Relaxed structures: InGa2PAs2

In InGa2PAs2, one P atom in 5 was replaced by Si or Ge. All runs used one cell of 30 atoms, in which the atoms and the lattice relaxed.

Si substituting for P in InGa2PAs2 (Cm), 1 in 5, relaxed in r2SCAN (VASP):
30
Lattice="6.0927 -6.0982 2.9006 6.0927 6.0982 2.9006 -8.0974 0 5.7455" pbc="T T T"
In 0.001 0 0.037
P -2.018 0 1.587
P 2.014 0 1.601
Ga 2.024 -1.997 2.869
Ga 2.024 1.997 2.869
As -0.017 -2.125 4.25
As -0.017 2.125 4.25
As 4.067 -2.116 4.253
As 8.129 -2.135 4.293
As 4.067 2.116 4.253
As 8.129 2.135 4.293
Ga 0.024 -4.093 5.731
Ga 4.067 -4.085 5.733
Ga 0.024 4.093 5.731
Ga 4.067 4.085 5.733
In -4.049 0 5.814
In 0.033 0 5.825
In 4.064 0 5.838
In 8.148 0 5.84
As -2.004 -3.955 7.142
As 2.045 -3.989 7.148
As -2.004 3.955 7.142
As 2.045 3.989 7.148
P -2.028 0 7.355
Si 2.03 0 7.386
P 6.11 0 7.368
Ga -1.979 -1.998 8.618
Ga 2.07 -2.016 8.619
Ga -1.979 1.998 8.618
Ga 2.07 2.016 8.619

Si substituting for P in InGa2PAs2 (Cm), 1 in 5, relaxed in PBEsol (VASP):
30
Lattice="6.079 -6.0839 2.893 6.079 6.0839 2.893 -8.0772 0 5.7265" pbc="T T T"
In 0.001 0 0.034
P -2.011 0 1.579
P 2.008 0 1.591
Ga 2.019 -1.987 2.861
Ga 2.019 1.987 2.861
As -0.019 -2.118 4.238
As 4.059 -2.107 4.241
As -0.019 2.118 4.238
As 4.059 2.107 4.241
As 8.115 -2.129 4.286
As 8.115 2.129 4.286
Ga 0.023 -4.087 5.712
Ga 4.056 -4.076 5.714
Ga 0.023 4.087 5.712
Ga 4.056 4.076 5.714
In -4.038 0 5.797
In 0.033 0 5.808
In 4.056 0 5.823
In 8.133 0 5.827
As 2.039 -3.982 7.128
As -1.999 -3.944 7.122
As -1.999 3.944 7.122
As 2.039 3.982 7.128
P -2.021 0 7.328
P 6.098 0 7.342
Si 2.027 0 7.362
Ga -1.967 -1.987 8.595
Ga 2.068 -2.013 8.594
Ga -1.967 1.987 8.595
Ga 2.068 2.013 8.594

Ge substituting for P in InGa2PAs2 (Cm), 1 in 5, relaxed in r2SCAN (VASP):
30
Lattice="6.0972 -6.1058 2.9028 6.0972 6.1058 2.9028 -8.104 0 5.7512" pbc="T T T"
In 0 0 0.034
P -2.016 0 1.588
P 2.013 0 1.601
Ga 2.02 -1.996 2.872
Ga 2.02 1.996 2.872
As -0.022 -2.13 4.25
As 4.069 -2.122 4.251
As 8.136 -2.138 4.303
As -0.022 2.13 4.25
As 4.069 2.122 4.251
As 8.136 2.138 4.303
Ga 0.021 -4.096 5.734
Ga 4.068 -4.09 5.735
Ga 0.021 4.096 5.734
Ga 4.068 4.09 5.735
In -4.055 0 5.822
In 0.014 0 5.817
In 4.088 0 5.826
In 8.16 0 5.848
As 2.045 -4.003 7.15
As 2.045 4.003 7.15
As -2.001 -3.956 7.152
As -2.001 3.956 7.152
P -2.033 0 7.365
Ge 2.031 0 7.401
P 6.119 0 7.376
Ga 2.074 -2.051 8.64
Ga -1.975 -1.999 8.629
Ga -1.975 1.999 8.629
Ga 2.074 2.051 8.64

Ge substituting for P in InGa2PAs2 (Cm), 1 in 5, relaxed in PBEsol (VASP):
30
Lattice="6.0846 -6.0919 2.8961 6.0846 6.0919 2.8961 -8.0848 0 5.7329" pbc="T T T"
In -0.001 0 0.034
P -2.009 0 1.583
P 2.007 0 1.591
Ga 2.017 -1.987 2.864
Ga 2.017 1.987 2.864
As -0.022 -2.125 4.239
As 4.062 -2.112 4.239
As -0.022 2.125 4.239
As 4.062 2.112 4.239
As 8.121 -2.132 4.297
As 8.121 2.132 4.297
Ga 0.022 -4.093 5.716
Ga 4.059 -4.08 5.717
Ga 0.022 4.093 5.716
Ga 4.059 4.08 5.717
In -4.045 0 5.805
In 0.01 0 5.799
In 4.08 0 5.813
In 8.147 0 5.837
As 2.041 -3.995 7.131
As -1.994 -3.947 7.134
As -1.994 3.947 7.134
As 2.041 3.995 7.131
P -2.028 0 7.34
P 6.108 0 7.35
Ge 2.026 0 7.377
Ga -1.966 -1.989 8.606
Ga 2.072 -2.045 8.619
Ga -1.966 1.989 8.606
Ga 2.072 2.045 8.619
